Relaxed structures: CdIn2Se4

The crystal structure of CdIn2Se4 was changed from I-42m to I-4 or I-4m2. The composition was held, and the atoms and the lattice relaxed within each structure's symmetry.

CdIn2Se4 (I-42m), relaxed in PBE (GPAW):
{"group": "I-42m", "cell": {"a": 5.876, "c": 12.118}, "sites": [["Cd", "2b", 0, 0, 0.5], ["In", "4d", 0, 0.5, 0.25], ["Se", "8i", 0.2253, 0.2253, 0.117]]}

CdIn2Se4 (I-4), relaxed in PBE (GPAW):
{"group": "I-4", "cell": {"a": 5.988, "c": 11.769}, "sites": [["Cd", "2a", 0, 0, 0], ["In", "2b", 0, 0, 0.5], ["In", "2d", 0, 0.5, 0.75], ["Se", "8g", 0.228, 0.264, 0.3639]]}

CdIn2Se4 (I-4m2), unstable to distortion according to a learned potential, relaxed in PBE (GPAW):
{"group": "I-4m2", "cell": {"a": 5.738, "c": 11.103}, "sites": [["Cd", "2c", 0, 0.5, 0.25], ["In", "2b", 0, 0, 0.5], ["In", "2d", 0, 0.5, 0.75], ["Se", "4e", 0, 0, 0.2602], ["Se", "4f", 0, 0.5, 0.5077]]}
